Relaxed structures: In3Ga5As8

One point defect at a time was put into In3Ga5As8: Ga vacancy (site 1 of 3); Ga vacancy (site 3 of 3); In-on-As antisite (site 1 of 5). The perfect cell has 32 atoms. Its lattice was held, and the atoms relaxed.

In3Ga5As8 (Amm2), relaxed in LDA (GPAW):
{"group": "Amm2", "cell": {"a": 4.081, "b": 16.319, "c": 11.572}, "sites": [["As", "2b", 0.5, 0, 0.1152], ["As", "2b", 0.5, 0, 0.6295], ["As", "4d", 0, 0.12, 0.8754], ["As", "4d", 0, 0.1244, 0.3882], ["As", "4e", 0.5, 0.247, 0.1138], ["Ga", "2a", 0, 0, 0.7499], ["Ga", "4e", 0.5, 0.1227, 0.994], ["Ga", "4e", 0.5, 0.1236, 0.506], ["In", "2a", 0, 0, 0.2509], ["In", "4d", 0, 0.2489, 0.2499]]}

A neutral Ga vacancy (site 1 of 3) in In3Ga5As8 (Amm2), 32-atom cell, relaxed in LDA (GPAW):
31
Lattice="-8.1619 0 0 4.081 -8.1596 5.7861 -4.081 8.1596 5.7861" pbc="T T T"
As -4.086 -1.98 1.449
As 0.005 -1.98 1.449
Ga -8.166 0.07 2.815
Ga -4.077 0.07 2.815
In -4.193 -4.094 2.984
In 0.112 -4.094 2.984
As -6.121 0.037 4.246
As -2.04 0.003 4.247
As -10.202 4.113 4.421
As -6.121 4.115 4.411
As -2.04 -4.144 4.458
As 2.04 -4.321 4.732
Ga -6.121 -2.021 5.67
Ga -2.04 -2.018 5.699
Ga -6.121 2.026 5.749
Ga -2.04 2.01 5.705
Ga -10.202 6.148 5.834
Ga -6.121 6.184 5.814
Ga -2.04 -6.164 5.915
As -4.254 -6.233 6.997
As 0.173 -6.233 6.997
As -4.074 -2.008 7.096
As -0.007 -2.008 7.096
As -8.182 2.033 7.122
As -4.061 2.033 7.122
In -4.093 -4.158 8.579
In 0.012 -4.158 8.579
In -3.962 0.005 8.769
In -0.119 0.005 8.769
As -6.121 0.007 10.225
As -2.04 0.275 10.55

A neutral Ga vacancy (site 3 of 3) in In3Ga5As8 (Amm2), 32-atom cell, relaxed in LDA (GPAW):
{"group": "Imm2", "cell": {"a": 8.162, "b": 16.319, "c": 11.572}, "sites": [["As", "4c", 0.2318, 0, 0.6434], ["As", "4c", 0.2495, 0, 0.114], ["As", "4d", 0, 0.1021, 0.8592], ["As", "4d", 0, 0.1247, 0.3901], ["As", "4d", 0, 0.3745, 0.8902], ["As", "4d", 0, 0.3817, 0.3756], ["As", "8e", 0.25, 0.2469, 0.1124], ["Ga", "2b", 0, 0.5, 0.243], ["Ga", "8e", 0.2414, 0.1218, 0.9885], ["Ga", "8e", 0.2495, 0.1196, 0.5116], ["In", "2a", 0, 0, 0.2522], ["In", "2b", 0, 0.5, 0.751], ["In", "4d", 0, 0.2458, 0.7532], ["In", "4d", 0, 0.2497, 0.2512]]}

A neutral In-on-As antisite (site 1 of 5) in In3Ga5As8 (Amm2), 32-atom cell, relaxed in LDA (GPAW):
32
Lattice="-8.1619 0 0 4.081 -8.1596 5.7861 -4.081 8.1596 5.7861" pbc="T T T"
As -4.059 -1.942 1.397
As -0.022 -1.942 1.397
As -8.146 1.907 1.484
As -4.096 1.907 1.484
Ga -4.092 -0.039 2.92
Ga 0.011 -0.039 2.92
As -6.121 0.029 4.293
As -2.04 -0.016 4.288
As -6.121 4.14 4.443
As -2.04 -4.138 4.479
As -10.202 4.124 4.463
In 2.04 -4.14 4.592
Ga -2.04 -2.016 5.729
Ga -6.121 2.048 5.679
Ga -2.04 2.012 5.704
Ga -6.121 -1.873 5.77
Ga -10.202 6.158 5.842
Ga -6.121 6.171 5.796
Ga -2.04 -6.178 5.878
Ga 2.04 -6.238 5.941
As -4.075 -2.028 7.098
As -0.006 -2.028 7.098
As -8.148 2.024 7.05
As -4.095 2.024 7.05
In -8.133 4.085 8.612
In -4.11 4.085 8.612
In -4.088 -4.081 8.671
In 0.007 -4.081 8.671
In -8.166 0.027 8.673
In -4.077 0.027 8.673
As -6.121 0.002 10.226
As -2.04 0.003 10.221
